Orthorhombic Fe2SiO4 from first principles

The starting structure is Materials Project mp-20313.

Method
VASP relaxed the atoms and the lattice in PBE+U, with PBE PAW potentials (O, Si, Fe_pv), a 520 eV cutoff, Gaussian smearing of 0.05 eV, U = 5.3 eV on Fe d and 6×2×6 k-points along the computed cell's own vectors. r2SCAN was run once at that geometry, with no U, from the same starting spins. The spins are collinear and spin–orbit coupling is left out, so no moment has an orbital part. An atom's moment is the part within a sphere round it, so the atoms' moments needn't add up to the cell's. In a test, such moments on V to Ni lay typically 0.2 to 0.4 μB from measured ordered moments. In a test, a search of spin orders like the one below ended with antiparallel spins for three in four known antiferromagnets, and with parallel ones for seven in eight ferromagnets.

Computing times, on virtual CPUs of a shared Intel Xeon server
Method | k-points | Work | Runs | Total CPU time
PBE+U (VASP) | 6×2×6 | 1 cell of 28 atoms, relaxed | 6 | 18 h
r2SCAN (VASP) | 6×2×6 | 1 cell of 28 atoms, fixed geometry | 1 | 3.9 h
A total includes any relaxation, mostly from another method's geometry, and further runs for band edges, spin states, other properties or references, whose cells and meshes can differ.

The PBE+U formation energy is against the pure elements, each relaxed by the same method but with no U on Fe. It includes the fitted corrections of Wang et al. (2021) that the Materials Project uses: −0.687 eV for each O and −2.256 eV for each Fe. In a test on known compounds, such values lay typically 0.05 eV per atom from measured enthalpies, and over 0.18 in one case of ten. It doesn't show whether the crystal is stable against other compounds.

Results
Property | Method and value
Net spin moment of the 28-atom cell | PBE+U gives 0.00 μB, r2SCAN gives 0.00 μB
Formation energy | PBE+U gives −2.304 eV/atom
Volume | PBE+U gives 11.42 Å³ per atom

In PBE+U the state given has antiparallel spins that cancel, and a gap at the computed k-points. Its spins started with sizes of 5 μB on Fe. The crystal was first relaxed from a start with parallel spins, and two other patterns of signs were then tried at that geometry. The lower lay 12 meV per atom of Fe below the first state, so it was relaxed in its turn and is the one given. The first had parallel spins, with a net moment of 32.00 μB for this cell. An order that wasn't tried may lie lower. The relaxation kept the symmetry of the atoms and their starting spins. Any distortions of under 0.02 Å were then averaged out. The crystal started in the space group P21/c and ended in Pnma. That change may belong to this one state at 0 K, and need not be seen in a sample.

Structure
The crystal is orthorhombic (Pnma). Its 28-atom cell in POSCAR format:
Fe2SiO4
1.0
4.8847 0 -0.0046
0 10.6186 0
-4.8788 0 6.167
O Si Fe
16 4 8
Direct
0.0389 0.5474 0.25
0.0389 0.9526 0.75
0.9611 0.4526 0.75
0.9611 0.0474 0.25
0.4853 0.908 0.25
0.4853 0.592 0.75
0.5147 0.092 0.75
0.5147 0.408 0.25
0.7481 0.6652 0.5361
0.1758 0.8348 0.4639
0.8242 0.3348 0.0361
0.2519 0.1652 0.9639
0.2519 0.3348 0.4639
0.8242 0.1652 0.5361
0.1758 0.6652 0.9639
0.7481 0.8348 0.0361
0.1784 0.4034 0.25
0.1784 0.0966 0.75
0.8216 0.5966 0.75
0.8216 0.9034 0.25
0.7368 0.2794 0.75
0.2632 0.7206 0.25
0.5 0 0.5
0 0 0
0.7368 0.2206 0.25
0.2632 0.7794 0.75
0 0.5 0.5
0.5 0.5 0

Spin moments in μB, in the same order of atoms:
PBE+U: −0.03 0.03 −0.03 0.03 0.06 −0.06 0.06 −0.06 −0.02 0.02 −0.02 0.02 −0.02 0.02 −0.02 0.02 0.00 0.00 0.00 0.00 3.75 3.75 3.74 3.74 −3.75 −3.75 −3.74 −3.74
r2SCAN: −0.05 0.05 −0.05 0.05 0.10 −0.10 0.10 −0.10 −0.02 0.02 −0.02 0.02 −0.02 0.02 −0.02 0.02 0.00 0.00 0.00 0.00 3.64 3.64 3.63 3.63 −3.64 −3.64 −3.63 −3.63

Experiment
The measured lattice constant c is 4.818 Å at 293 K (Smyth, 1975; the middle of 7 reports), while PBE+U gives 4.885 Å. The measured lattice constant b is 6.086 Å at 293 K (Smyth, 1975; the middle of 7 reports), while PBE+U gives 6.162 Å. The measured lattice constant a is 10.471 Å at 293 K (Smyth, 1975; the middle of 7 reports), while PBE+U gives 10.619 Å. The measured ordered moment of Fe is 4.27 μB at 40 K (Tripoliti et al., 2023; one of 2 reports; it includes the orbital moment), while PBE+U gives 3.75 μB. The measured magnetic order is antiferromagnetic (Tripoliti et al., 2023). The measured formation enthalpy is −2.189 eV/atom at 298 K (Robie et al., 1982; it is an enthalpy at finite temperature), while PBE+U gives −2.304 eV/atom.